Relaxed structures: Ga3AlP3As

Biaxial strain was applied to Ga3AlP3As in the (010) plane. Positive strain is tensile. Indices refer to the conventional cell of the ordered crystal (Cm). The atoms and the rest of the lattice relaxed, so that the only stress is the imposed one.

Ga3AlP3As (Cm), relaxed in PBE (GPAW):
{"group": "Cm", "cell": {"a": 13.115, "b": 3.953, "c": 6.846, "beta": 100.02}, "sites": [["Al", "2a", 0.2445, 0.5, 0.2481], ["As", "2a", 0.4358, 0.5, 0.3118], ["Ga", "2a", 0.0013, 0, 0.9942], ["Ga", "2a", 0.0027, 0.5, 0.5075], ["Ga", "2a", 0.2514, 0, 0.7501], ["P", "2a", 0.1875, 0, 0.0618], ["P", "2a", 0.1888, 0.5, 0.5635], ["P", "2a", 0.438, 0, 0.813]]}

Ga3AlP3As (Cm), -1.5% biaxial strain in the (010) plane, relaxed in PBEsol (VASP):
{"group": "Cm", "cell": {"a": 12.7, "b": 3.924, "c": 6.636, "beta": 100.02}, "sites": [["Al", "2a", 0.2438, 0.5, 0.2466], ["As", "2a", 0.4375, 0.5, 0.3138], ["Ga", "2a", 0.0005, 0, 0.9914], ["Ga", "2a", 0.0027, 0.5, 0.5077], ["Ga", "2a", 0.2511, 0, 0.7486], ["P", "2a", 0.1871, 0, 0.0601], ["P", "2a", 0.1892, 0.5, 0.5674], ["P", "2a", 0.438, 0, 0.8144]]}

Ga3AlP3As (Cm), -1.5% biaxial strain in the (010) plane, relaxed in PBE (GPAW):
{"group": "Cm", "cell": {"a": 12.919, "b": 3.988, "c": 6.743, "beta": 100.02}, "sites": [["Al", "2a", 0.2439, 0.5, 0.2467], ["As", "2a", 0.4361, 0.5, 0.3132], ["Ga", "2a", 0.0009, 0, 0.9929], ["Ga", "2a", 0.0023, 0.5, 0.5061], ["Ga", "2a", 0.251, 0, 0.7488], ["P", "2a", 0.188, 0, 0.0631], ["P", "2a", 0.1894, 0.5, 0.5647], ["P", "2a", 0.4384, 0, 0.8145]]}

Ga3AlP3As (Cm), +1.5% biaxial strain in the (010) plane, relaxed in PBEsol (VASP):
{"group": "Cm", "cell": {"a": 13.087, "b": 3.857, "c": 6.838, "beta": 100.02}, "sites": [["Al", "2a", 0.255, 0, 0.7506], ["As", "2a", 0.0631, 0, 0.6888], ["Ga", "2a", 0.2483, 0.5, 0.2489], ["Ga", "2a", 0.4966, 0, 0.4899], ["Ga", "2a", 0.4986, 0.5, 0.0061], ["P", "2a", 0.0627, 0.5, 0.1883], ["P", "2a", 0.3118, 0, 0.4351], ["P", "2a", 0.3138, 0.5, 0.9423]]}

Ga3AlP3As (Cm), +1.5% biaxial strain in the (010) plane, relaxed in PBE (GPAW):
{"group": "Cm", "cell": {"a": 13.312, "b": 3.922, "c": 6.948, "beta": 100.02}, "sites": [["Al", "2a", 0.2551, 0, 0.7508], ["As", "2a", 0.0644, 0, 0.6892], ["Ga", "2a", 0.2483, 0.5, 0.249], ["Ga", "2a", 0.497, 0, 0.4914], ["Ga", "2a", 0.4983, 0.5, 0.0047], ["P", "2a", 0.0623, 0.5, 0.1881], ["P", "2a", 0.3117, 0, 0.4375], ["P", "2a", 0.3129, 0.5, 0.9393]]}

Ga3AlP3As (Cm), +3% biaxial strain in the (010) plane, relaxed in PBEsol (VASP):
{"group": "Cm", "cell": {"a": 13.281, "b": 3.831, "c": 6.939, "beta": 100.02}, "sites": [["Al", "2a", 0.2546, 0, 0.7496], ["As", "2a", 0.0633, 0, 0.6898], ["Ga", "2a", 0.2481, 0.5, 0.2479], ["Ga", "2a", 0.4964, 0, 0.4892], ["Ga", "2a", 0.4983, 0.5, 0.0053], ["P", "2a", 0.063, 0.5, 0.1894], ["P", "2a", 0.3122, 0, 0.4359], ["P", "2a", 0.3142, 0.5, 0.9429]]}

Ga3AlP3As (Cm), +3% biaxial strain in the (010) plane, relaxed in PBE (GPAW):
{"group": "Cm", "cell": {"a": 13.509, "b": 3.895, "c": 7.051, "beta": 100.02}, "sites": [["Al", "2a", 0.2548, 0, 0.7499], ["As", "2a", 0.0646, 0, 0.69], ["Ga", "2a", 0.2481, 0.5, 0.2483], ["Ga", "2a", 0.4968, 0, 0.4905], ["Ga", "2a", 0.498, 0.5, 0.0039], ["P", "2a", 0.0625, 0.5, 0.189], ["P", "2a", 0.312, 0, 0.4383], ["P", "2a", 0.3132, 0.5, 0.94]]}

Ga3AlP3As (Cm), +3% biaxial strain in the (010) plane, other dimensions held, relaxed in PBEsol (VASP):
{"group": "Cm", "cell": {"a": 13.281, "b": 3.888, "c": 6.939, "beta": 100.02}, "sites": [["Al", "2a", 0.2549, 0, 0.7503], ["As", "2a", 0.0631, 0, 0.689], ["Ga", "2a", 0.2483, 0.5, 0.2486], ["Ga", "2a", 0.4966, 0, 0.49], ["Ga", "2a", 0.4985, 0.5, 0.006], ["P", "2a", 0.0627, 0.5, 0.1887], ["P", "2a", 0.312, 0, 0.4354], ["P", "2a", 0.3139, 0.5, 0.942]]}

Ga3AlP3As (Cm), +3% biaxial strain in the (010) plane, other dimensions held, relaxed in PBE (GPAW):
{"group": "Cm", "cell": {"a": 13.509, "b": 3.953, "c": 7.051, "beta": 100.02}, "sites": [["Al", "2a", 0.255, 0, 0.7506], ["As", "2a", 0.0643, 0, 0.6893], ["Ga", "2a", 0.2483, 0.5, 0.2489], ["Ga", "2a", 0.4971, 0, 0.4913], ["Ga", "2a", 0.4982, 0.5, 0.0046], ["P", "2a", 0.0623, 0.5, 0.1884], ["P", "2a", 0.3118, 0, 0.4378], ["P", "2a", 0.313, 0.5, 0.9392]]}
